Relaxed structures from a DFT study of Ge (Fd-3m) with Tl on 3.12% of the Ge sites (1.4×10²¹ cm⁻³); periodic array of neutral dopants, at the undoped r2SCAN lattice

They can include metastable forms, forms that only their symmetry keeps from distorting, and reference structures, such as a clean host or a free molecule. Many lattices were held, and may come from another functional.

A doped cell (Ge31Tl), relaxed in r2SCAN on the undoped crystal's lattice:
{"group": "I-43m", "cell": {"a": 11.353}, "sites": [["Ge", "6b", 0, 0, 0.5], ["Ge", "8c", 0.1315, 0.1315, 0.8685], ["Ge", "24g", 0.001, 0.2518, 0.7482], ["Ge", "24g", 0.1235, 0.1235, 0.3747], ["Tl", "2a", 0, 0, 0]]}
